Relaxed structures: In2SeS

Hydrostatic pressure was applied to In2SeS. The atoms and the lattice relaxed at each pressure.

In2SeS (P63mc), at 1 GPa, relaxed in PBE+D3(BJ) (VASP):
{"group": "P6_3mc", "cell": {"a": 3.925, "c": 16.211}, "sites": [["In", "2b", "1/3", "2/3", 0.6615], ["In", "2b", "1/3", "2/3", 0.8329], ["S", "2b", "1/3", "2/3", 0.0904], ["Se", "2b", "1/3", "2/3", 0.4152]]}

In2SeS (P63mc), at 2 GPa, relaxed in PBE+D3(BJ) (VASP):
{"group": "P6_3mc", "cell": {"a": 3.895, "c": 16.03}, "sites": [["In", "2b", "1/3", "2/3", 0.661], ["In", "2b", "1/3", "2/3", 0.8334], ["S", "2b", "1/3", "2/3", 0.0885], ["Se", "2b", "1/3", "2/3", 0.4171]]}

In2SeS (P63mc), at 4 GPa, relaxed in PBE+D3(BJ) (VASP):
{"group": "P6_3mc", "cell": {"a": 3.843, "c": 15.787}, "sites": [["In", "2b", "1/3", "2/3", 0.6606], ["In", "2b", "1/3", "2/3", 0.8338], ["S", "2b", "1/3", "2/3", 0.0859], ["Se", "2b", "1/3", "2/3", 0.4198]]}
